Trigonal SrMgAsCl from first principles

SrMgAsCl was built from SrCaAsCl (R3m) by replacing Ca by Mg.

The geometry is from r2SCAN (VASP, 520 eV cutoff) under symmetry constraints. Single-point runs followed with the hybrid HSE06 (VASP). Values from PBEsol (VASP) and the machine-learned potential PET-OMat-S follow a separate relaxation.

Computing times, on virtual CPUs of a shared AMD EPYC server
Method | k-points | One run
r2SCAN (VASP) | 8×8×8 | not given
PBEsol (VASP) | 8×8×8 | not given
GLLB-SC (GPAW) | 8×8×8 | 4.1 min on 2 CPUs
TASK (GPAW) | 8×8×8 | 6.4 min on 2 CPUs
HSE06 (VASP) | 4×4×4 | not given
PET-OMat-S | n/a | under 1 s on 1 CPU
One run is the wall time to compute the 4-atom cell from scratch, at fixed geometry with those k-points, plus any analysis of its bands, orbitals and charges, which differs between methods.

A machine-learned potential finds that this structure, once disturbed, distorts and gains at least 76 meV per atom.

Property | Method and value
Band gap (eV) | r2SCAN gives 2.08, HSE06 gives 2.31, PBEsol gives 1.46
Formation energy (eV/atom) | r2SCAN gives −1.607, PBEsol gives −1.379, PET-OMat-S gives −1.433
Volume per atom (Å³) | r2SCAN gives 28.16, PBEsol gives 26.87, PET-OMat-S gives 28.88
Mean static permittivity | PBEsol gives 11.7
Harmonic-mean electron mass (m_e) | r2SCAN gives 0.254, PBEsol gives 0.205
Mean electronic permittivity | PBEsol gives 5.98
Highest TO phonon at Γ (cm⁻¹) | PBEsol gives 268, PET-OMat-S gives 263

In r2SCAN the gap is direct; the valence edge is mainly As p. TASK in the program GPAW disagrees on the harmonic-mean electron mass, giving 0.446 m_e. GLLB-SC in the program GPAW disagrees on the band gap, giving 3.46 eV.

At 0 K, PBEsol finds it unstable against strain.

The crystal is trigonal (R3m). Its primitive cell in fractional coordinates:
a, b, c = 4.312, 4.312, 7.425 Å; α, β, γ = 106.88°, 106.88°, 60°
Cl 0.7456 0.7456 0.2367
Mg 0.5403 0.5403 0.621
As 0.2436 0.2436 0.7309
Sr 0.0022 0.0022 0.0066